Relaxed structures: Ba6Mn6Zn6Se17S

A second S atom was put on Se sites at different distances from the first, in S-doped BaMnZnSe3. All runs used one cell of 36 atoms, in which the atoms and the lattice relaxed.

Ba6Mn6Zn6Se17S (Cm), spin-polarized, not the ground state, relaxed in HSE06:
{"group": "Cm", "cell": {"a": 14.065, "b": 12.391, "c": 10.414, "beta": 90.28}, "sites": [["Ba", "2a", 0.0792, 0.5, 0.2518], ["Ba", "2a", 0.0868, 0, 0.7493], ["Ba", "4b", 0.0797, 0.1668, 0.2507], ["Ba", "4b", 0.0882, 0.3349, 0.7423], ["Mn", "2a", 0.3328, 0, 0.0007], ["Mn", "2a", 0.3351, 0, 0.4997], ["Mn", "4b", 0.3301, 0.3385, 0.5019], ["Mn", "4b", 0.3329, 0.3333, 0.9994], ["S", "2a", 0.2126, 0.5, 0.5638], ["Se", "2a", 0.2055, 0.5, 0.9408], ["Se", "2a", 0.2624, 0, 0.2499], ["Se", "2a", 0.4042, 0, 0.7508], ["Se", "2a", 0.4604, 0.5, 0.0577], ["Se", "2a", 0.4604, 0.5, 0.4433], ["Se", "4b", 0.2053, 0.1676, 0.9412], ["Se", "4b", 0.2064, 0.1671, 0.5561], ["Se", "4b", 0.262, 0.3339, 0.2515], ["Se", "4b", 0.4046, 0.333, 0.7504], ["Se", "4b", 0.4598, 0.1668, 0.0584], ["Se", "4b", 0.4612, 0.1669, 0.4438], ["Zn", "2a", 0.3042, 0.5, 0.7495], ["Zn", "2a", 0.3626, 0.5, 0.2494], ["Zn", "4b", 0.3043, 0.1667, 0.75], ["Zn", "4b", 0.3625, 0.1672, 0.251]]}

Ba6Mn6Zn6Se17S (Cm), spin-polarized, not the ground state, relaxed in PBEsol:
{"group": "Cm", "cell": {"a": 13.807, "b": 12.2, "c": 10.146, "beta": 90.18}, "sites": [["Ba", "2a", 0.0791, 0.5, 0.254], ["Ba", "2a", 0.0878, 0, 0.7495], ["Ba", "4b", 0.0787, 0.1668, 0.2502], ["Ba", "4b", 0.089, 0.335, 0.7439], ["Mn", "2a", 0.3331, 0, 0.0008], ["Mn", "2a", 0.3355, 0, 0.4995], ["Mn", "4b", 0.3289, 0.3392, 0.5018], ["Mn", "4b", 0.3332, 0.3332, 0.9992], ["S", "2a", 0.2112, 0.5, 0.5593], ["Se", "2a", 0.2049, 0.5, 0.9458], ["Se", "2a", 0.2624, 0, 0.2498], ["Se", "2a", 0.404, 0, 0.7508], ["Se", "2a", 0.4611, 0.5, 0.4477], ["Se", "2a", 0.4616, 0.5, 0.0525], ["Se", "4b", 0.2044, 0.1677, 0.9463], ["Se", "4b", 0.2053, 0.1672, 0.5516], ["Se", "4b", 0.2622, 0.3337, 0.251], ["Se", "4b", 0.4045, 0.333, 0.7501], ["Se", "4b", 0.4614, 0.1663, 0.0533], ["Se", "4b", 0.4615, 0.1673, 0.4483], ["Zn", "2a", 0.3035, 0.5, 0.7492], ["Zn", "2a", 0.3635, 0.5, 0.2489], ["Zn", "4b", 0.3034, 0.1667, 0.7498], ["Zn", "4b", 0.3634, 0.1669, 0.2505]]}

Ba6Mn6Zn6Se17S (Cm), spin-polarized, not the ground state, relaxed in r2SCAN:
{"group": "Cm", "cell": {"a": 14.039, "b": 12.368, "c": 10.365, "beta": 90.19}, "sites": [["Ba", "2a", 0.0813, 0.5, 0.2525], ["Ba", "2a", 0.0853, 0, 0.7496], ["Ba", "4b", 0.0813, 0.1668, 0.2504], ["Ba", "4b", 0.0865, 0.3348, 0.7435], ["Mn", "2a", 0.3331, 0, 0.0007], ["Mn", "2a", 0.3352, 0, 0.4996], ["Mn", "4b", 0.3296, 0.3387, 0.5018], ["Mn", "4b", 0.333, 0.3333, 0.9993], ["S", "2a", 0.2118, 0.5, 0.5624], ["Se", "2a", 0.2053, 0.5, 0.9421], ["Se", "2a", 0.2648, 0, 0.25], ["Se", "2a", 0.4017, 0, 0.7506], ["Se", "2a", 0.4606, 0.5, 0.4443], ["Se", "2a", 0.4609, 0.5, 0.0563], ["Se", "4b", 0.205, 0.1675, 0.9427], ["Se", "4b", 0.2059, 0.1672, 0.5552], ["Se", "4b", 0.2645, 0.3338, 0.2514], ["Se", "4b", 0.4021, 0.3331, 0.7501], ["Se", "4b", 0.4605, 0.1666, 0.0569], ["Se", "4b", 0.4614, 0.1668, 0.4447], ["Zn", "2a", 0.3021, 0.5, 0.749], ["Zn", "2a", 0.3645, 0.5, 0.2493], ["Zn", "4b", 0.3023, 0.1667, 0.7499], ["Zn", "4b", 0.3646, 0.167, 0.2508]]}

Ba3Mn3Zn3Se8S (C2/m), close pair, spin-polarized, not the ground state, relaxed in HSE06:
{"group": "C2/m", "cell": {"a": 14.039, "b": 12.366, "c": 10.411, "beta": 90.77}, "sites": [["Ba", "4i", 0.2458, 0.5, 0.2539], ["Ba", "8j", 0.2444, 0.1653, 0.2594], ["Mn", "2b", 0, 0.5, 0], ["Mn", "2d", 0, 0.5, 0.5], ["Mn", "4g", 0, 0.1667, 0], ["Mn", "4h", 0, 0.1568, 0.5], ["S", "4i", 0.1203, 0, 0.4376], ["Se", "4i", 0.0716, 0.5, 0.7512], ["Se", "4i", 0.1274, 0, 0.0603], ["Se", "8j", 0.0722, 0.1665, 0.7492], ["Se", "8j", 0.1272, 0.3324, 0.0606], ["Se", "8j", 0.1273, 0.3328, 0.4456], ["Zn", "4i", 0.0288, 0, 0.25], ["Zn", "8j", 0.0285, 0.3329, 0.2509]]}

Ba3Mn3Zn3Se8S (started in C2/m), close pair, spin-polarized, not the ground state, relaxed in PBEsol:
{"group": "Cm", "cell": {"a": 13.783, "b": 12.181, "c": 10.13, "beta": 90.42}, "sites": [["Ba", "2a", 0.079, 0.5, 0.2548], ["Ba", "2a", 0.0877, 0, 0.7452], ["Ba", "4b", 0.0771, 0.1651, 0.2566], ["Ba", "4b", 0.0896, 0.3349, 0.7433], ["Mn", "2a", 0.3333, 0, 0.5], ["Mn", "2a", 0.3333, 0, 0], ["Mn", "4b", 0.3333, 0.333, 0], ["Mn", "4b", 0.3334, 0.3444, 0.5], ["S", "2a", 0.2119, 0.5, 0.5585], ["S", "2a", 0.4548, 0.5, 0.4415], ["Se", "2a", 0.2049, 0.5, 0.9459], ["Se", "2a", 0.2621, 0, 0.2489], ["Se", "2a", 0.4045, 0, 0.7511], ["Se", "2a", 0.4618, 0.5, 0.0541], ["Se", "4b", 0.2045, 0.1673, 0.9456], ["Se", "4b", 0.2054, 0.1676, 0.5505], ["Se", "4b", 0.2616, 0.3333, 0.2508], ["Se", "4b", 0.4051, 0.3333, 0.7492], ["Se", "4b", 0.4613, 0.1676, 0.4495], ["Se", "4b", 0.4621, 0.1673, 0.0544], ["Zn", "2a", 0.3037, 0.5, 0.7502], ["Zn", "2a", 0.363, 0.5, 0.2498], ["Zn", "4b", 0.3035, 0.1668, 0.7495], ["Zn", "4b", 0.3632, 0.1668, 0.2505]]}

Ba3Mn3Zn3Se8S (C2/m), close pair, spin-polarized, not the ground state, relaxed in r2SCAN:
{"group": "C2/m", "cell": {"a": 14.015, "b": 12.347, "c": 10.35, "beta": 90.4}, "sites": [["Ba", "4i", 0.2478, 0.5, 0.2531], ["Ba", "8j", 0.2463, 0.1653, 0.257], ["Mn", "2b", 0, 0.5, 0], ["Mn", "2d", 0, 0.5, 0.5], ["Mn", "4g", 0, 0.1668, 0], ["Mn", "4h", 0, 0.1565, 0.5], ["S", "4i", 0.121, 0, 0.4387], ["Se", "4i", 0.0688, 0.5, 0.7507], ["Se", "4i", 0.1278, 0, 0.0581], ["Se", "8j", 0.0693, 0.1665, 0.7488], ["Se", "8j", 0.1279, 0.3327, 0.4458], ["Se", "8j", 0.1279, 0.3325, 0.058], ["Zn", "4i", 0.0311, 0, 0.2506], ["Zn", "8j", 0.0309, 0.333, 0.2508]]}

Ba3Mn3Zn3Se8S (P1), middle pair, spin-polarized, not the ground state, relaxed in HSE06:
36
Lattice="6.1808 7.0206 -0.1109 -6.1783 7.0182 -0.1082 -0.0022 -0.1604 10.4237" pbc="T T T"
Mn 2.06 7.02 -0.089
Mn 0 -0.001 0
Se -4.127 8.797 0.509
Se 0.015 8.792 0.526
Se 4.119 8.787 0.537
Se 0.011 12.984 2.398
Se -2.063 5.966 2.501
Se 2.059 5.968 2.497
Zn -4.117 7.377 2.479
Zn -0.002 7.376 2.502
Zn 4.125 7.385 2.519
Ba -2.055 10.427 2.509
Ba 2.082 10.414 2.628
Ba -0.016 3.387 2.68
Se -4.125 8.72 4.522
Se 0.008 8.733 4.531
S 4.121 8.663 4.464
Mn -2.132 6.858 5.123
Mn 2.127 7.018 5.082
Mn -0.002 -0.079 5.211
Se -0.007 5.145 5.674
S -4.121 5.217 5.74
Se 4.125 5.159 5.683
Ba 0.017 10.492 7.522
Ba -2.08 3.464 7.578
Ba 2.056 3.451 7.697
Zn -4.124 6.494 7.686
Zn 0.003 6.502 7.703
Zn 4.117 6.501 7.726
Se -2.059 7.911 7.708
Se 2.064 7.913 7.704
Se -0.01 0.894 7.807
Se -4.118 5.09 9.667
Se -0.015 5.086 9.679
Se 4.128 5.081 9.696
Mn -2.059 6.859 10.293

Ba3Mn3Zn3Se8S (P1), middle pair, spin-polarized, not the ground state, relaxed in PBEsol:
36
Lattice="6.0902 6.8933 -0.0463 -6.0872 6.8906 -0.043 -0.0027 -0.0653 10.1304" pbc="T T T"
Mn 0 0 0
Mn 2.028 6.891 -0.024
Se -4.069 8.666 0.491
Se 0.022 8.664 0.503
Se 4.053 8.656 0.512
Se -2.03 5.895 2.488
Se 2.028 5.889 2.49
Zn -4.058 7.287 2.472
Zn 0.003 7.289 2.491
Zn 4.062 7.291 2.505
Ba -2.024 10.252 2.485
Se 0.01 12.78 2.452
Ba -0.019 3.344 2.584
Ba 2.053 10.252 2.6
S 4.067 8.555 4.436
Se -4.063 8.618 4.497
Se 0.003 8.628 4.506
Mn -2.107 6.764 5.042
Mn 2.107 6.955 4.999
Mn -0.002 -0.032 5.065
Se -0.002 5.091 5.535
Se 4.063 5.101 5.544
S -4.065 5.163 5.605
Ba -2.053 3.467 7.441
Zn -4.061 6.428 7.536
Ba 0.019 10.374 7.457
Se -0.009 0.938 7.589
Ba 2.025 3.466 7.556
Zn -0.002 6.43 7.55
Zn 4.058 6.432 7.569
Se -2.028 7.83 7.551
Se 2.03 7.824 7.553
Se -4.053 5.062 9.529
Se -0.021 5.054 9.538
Se 4.069 5.053 9.55
Mn -2.028 6.827 10.065

Ba3Mn3Zn3Se8S (P1), middle pair, spin-polarized, not the ground state, relaxed in r2SCAN:
36
Lattice="6.1731 7.0087 -0.0481 -6.1711 7.0069 -0.0455 -0.0021 -0.0681 10.3504" pbc="T T T"
Mn 0 0 0
Mn 2.057 7.011 -0.03
Se -4.123 8.799 0.541
Se 0.015 8.797 0.551
Se 4.113 8.792 0.562
Se -2.06 6.025 2.549
Se 2.056 6.024 2.543
Zn -4.114 7.424 2.53
Zn -0.001 7.426 2.548
Ba -2.053 10.461 2.538
Se 0.009 13.029 2.507
Ba -0.017 3.437 2.643
Zn 4.119 7.432 2.564
Ba 2.078 10.453 2.645
S 4.116 8.695 4.499
Se -4.12 8.757 4.559
Se 0.007 8.77 4.566
Mn 2.128 7.052 5.107
Mn -0.002 -0.033 5.175
Mn -2.128 6.895 5.15
Se -0.007 5.177 5.691
Se 4.12 5.191 5.698
S -4.116 5.252 5.757
Ba -2.078 3.495 7.612
Ba 0.017 10.511 7.613
Se -0.009 0.919 7.75
Ba 2.053 3.486 7.719
Zn -4.119 6.515 7.693
Zn 0 6.522 7.709
Zn 4.113 6.524 7.727
Se -2.057 7.924 7.714
Se 2.06 7.923 7.708
Se 4.123 5.149 9.716
Se -4.113 5.155 9.695
Se -0.015 5.151 9.705
Mn -2.057 6.936 10.286

Ba3Mn3Zn3Se8S (Cm), far pair, spin-polarized, not the ground state, relaxed in HSE06:
{"group": "Cm", "cell": {"a": 14.028, "b": 12.357, "c": 10.378, "beta": 90.12}, "sites": [["Ba", "2a", 0.0804, 0.5, 0.2515], ["Ba", "2a", 0.0855, 0, 0.7498], ["Ba", "4b", 0.0804, 0.1663, 0.2502], ["Ba", "4b", 0.0851, 0.3364, 0.7435], ["Mn", "2a", 0.3349, 0, 0.9965], ["Mn", "2a", 0.3368, 0, 0.5037], ["Mn", "4b", 0.3292, 0.338, 0.5025], ["Mn", "4b", 0.3325, 0.3328, 0.9988], ["S", "2a", 0.2112, 0.5, 0.5639], ["S", "2a", 0.4006, 0, 0.7497], ["Se", "2a", 0.2044, 0.5, 0.9417], ["Se", "2a", 0.2634, 0, 0.2501], ["Se", "2a", 0.4603, 0.5, 0.4439], ["Se", "2a", 0.4606, 0.5, 0.0565], ["Se", "4b", 0.2057, 0.1669, 0.9412], ["Se", "4b", 0.2064, 0.1668, 0.557], ["Se", "4b", 0.2626, 0.3333, 0.2515], ["Se", "4b", 0.4037, 0.332, 0.7501], ["Se", "4b", 0.4611, 0.1664, 0.0569], ["Se", "4b", 0.462, 0.1665, 0.4445], ["Zn", "2a", 0.3032, 0.5, 0.7495], ["Zn", "2a", 0.363, 0.5, 0.2493], ["Zn", "4b", 0.3059, 0.1618, 0.7498], ["Zn", "4b", 0.3633, 0.1663, 0.2509]]}

Ba3Mn3Zn3Se8S (Cm), far pair, spin-polarized, not the ground state, relaxed in PBEsol:
{"group": "Cm", "cell": {"a": 13.775, "b": 12.164, "c": 10.115, "beta": 90.11}, "sites": [["Ba", "2a", 0.0801, 0.5, 0.2542], ["Ba", "2a", 0.0864, 0, 0.7497], ["Ba", "4b", 0.0795, 0.1662, 0.2501], ["Ba", "4b", 0.0859, 0.3366, 0.7448], ["Mn", "2a", 0.3356, 0, 0.9957], ["Mn", "2a", 0.3376, 0, 0.5043], ["Mn", "4b", 0.3279, 0.3388, 0.5025], ["Mn", "4b", 0.3327, 0.3327, 0.9985], ["S", "2a", 0.2098, 0.5, 0.5592], ["S", "2a", 0.4008, 0, 0.7498], ["Se", "2a", 0.204, 0.5, 0.9466], ["Se", "2a", 0.2635, 0, 0.2498], ["Se", "2a", 0.4609, 0.5, 0.4484], ["Se", "2a", 0.4617, 0.5, 0.0517], ["Se", "4b", 0.2049, 0.167, 0.9457], ["Se", "4b", 0.2053, 0.1669, 0.5526], ["Se", "4b", 0.2627, 0.3332, 0.251], ["Se", "4b", 0.4036, 0.332, 0.7499], ["Se", "4b", 0.4623, 0.1671, 0.4491], ["Se", "4b", 0.4625, 0.166, 0.0521], ["Zn", "2a", 0.3024, 0.5, 0.7492], ["Zn", "2a", 0.3637, 0.5, 0.249], ["Zn", "4b", 0.3053, 0.1615, 0.7497], ["Zn", "4b", 0.3642, 0.1661, 0.2503]]}

Ba3Mn3Zn3Se8S (Cm), far pair, spin-polarized, not the ground state, relaxed in r2SCAN:
{"group": "Cm", "cell": {"a": 14.008, "b": 12.333, "c": 10.33, "beta": 90.08}, "sites": [["Ba", "2a", 0.0824, 0.5, 0.2525], ["Ba", "2a", 0.0839, 0, 0.75], ["Ba", "4b", 0.0819, 0.1663, 0.25], ["Ba", "4b", 0.0836, 0.3364, 0.7444], ["Mn", "2a", 0.3352, 0, 0.9962], ["Mn", "2a", 0.3368, 0, 0.5037], ["Mn", "4b", 0.3289, 0.3381, 0.5025], ["Mn", "4b", 0.3326, 0.3327, 0.9987], ["S", "2a", 0.2105, 0.5, 0.5622], ["S", "2a", 0.3982, 0, 0.7498], ["Se", "2a", 0.2044, 0.5, 0.9428], ["Se", "2a", 0.2658, 0, 0.2501], ["Se", "2a", 0.4606, 0.5, 0.4449], ["Se", "2a", 0.461, 0.5, 0.0553], ["Se", "4b", 0.2054, 0.1668, 0.9425], ["Se", "4b", 0.2059, 0.1668, 0.5562], ["Se", "4b", 0.2651, 0.3332, 0.2514], ["Se", "4b", 0.4012, 0.332, 0.75], ["Se", "4b", 0.4616, 0.1662, 0.0555], ["Se", "4b", 0.4622, 0.1665, 0.4455], ["Zn", "2a", 0.3011, 0.5, 0.7488], ["Zn", "2a", 0.3649, 0.5, 0.2494], ["Zn", "4b", 0.3039, 0.1616, 0.7498], ["Zn", "4b", 0.3653, 0.1661, 0.2507]]}

BaMnZnSe3 (Cmcm), spin-polarized, relaxed in HSE06:
{"group": "Cmcm", "cell": {"a": 4.138, "b": 14.085, "c": 10.43}, "sites": [["Ba", "4c", 0, 0.2466, 0.25], ["Mn", "4a", 0, 0, 0], ["Se", "4c", 0, 0.0707, 0.75], ["Se", "8f", 0, 0.3728, 0.5576], ["Zn", "4c", 0, 0.4707, 0.75]]}
